Relaxed structures: HfNb2Mo3N6

The Mo and Hf atoms of HfNb2Mo3N6 were arranged in different patterns on the sites that they share. All patterns used one cell of 24 atoms with 8 of these sites, and the atoms and the lattice relaxed.

HfNb2Mo3N6 (P3m1), relaxed in PBEsol (VASP):
{"group": "P3m1", "cell": {"a": 2.951, "c": 16.34}, "sites": [["Hf", "1b", "1/3", "2/3", 0.5824], ["Mo", "1b", "1/3", "2/3", 0.2494], ["Mo", "1b", "1/3", "2/3", 0.9182], ["Mo", "1c", "2/3", "1/3", 0.4157], ["N", "1a", 0, 0, 0], ["N", "1a", 0, 0, 0.1688], ["N", "1a", 0, 0, 0.3309], ["N", "1a", 0, 0, 0.4915], ["N", "1a", 0, 0, 0.67], ["N", "1a", 0, 0, 0.8374], ["Nb", "1c", "2/3", "1/3", 0.0842], ["Nb", "1c", "2/3", "1/3", 0.7514]]}

HfNb2Mo3N6 (P-6m2), P-6m2 order with 33% unlike pairs, relaxed in PBEsol (VASP):
{"group": "P-6m2", "cell": {"a": 2.942, "c": 16.437}, "sites": [["Hf", "1e", "2/3", "1/3", 0], ["Mo", "1d", "1/3", "2/3", 0.5], ["Mo", "2h", "1/3", "2/3", 0.1677], ["N", "2g", 0, 0, 0.0909], ["N", "2g", 0, 0, 0.2515], ["N", "2g", 0, 0, 0.4189], ["Nb", "2i", "2/3", "1/3", 0.3347]]}

HfNb2Mo3N6 (P-6m2), P-6m2 order with 0% unlike pairs, relaxed in PBEsol (VASP):
{"group": "P-6m2", "cell": {"a": 2.954, "c": 16.321}, "sites": [["Hf", "1b", 0, 0, 0.5], ["Mo", "1c", "1/3", "2/3", 0], ["Mo", "2g", 0, 0, 0.1644], ["N", "2i", "2/3", "1/3", 0.0814], ["N", "2i", "2/3", "1/3", 0.2442], ["N", "2i", "2/3", "1/3", 0.4122], ["Nb", "2h", "1/3", "2/3", 0.3306]]}
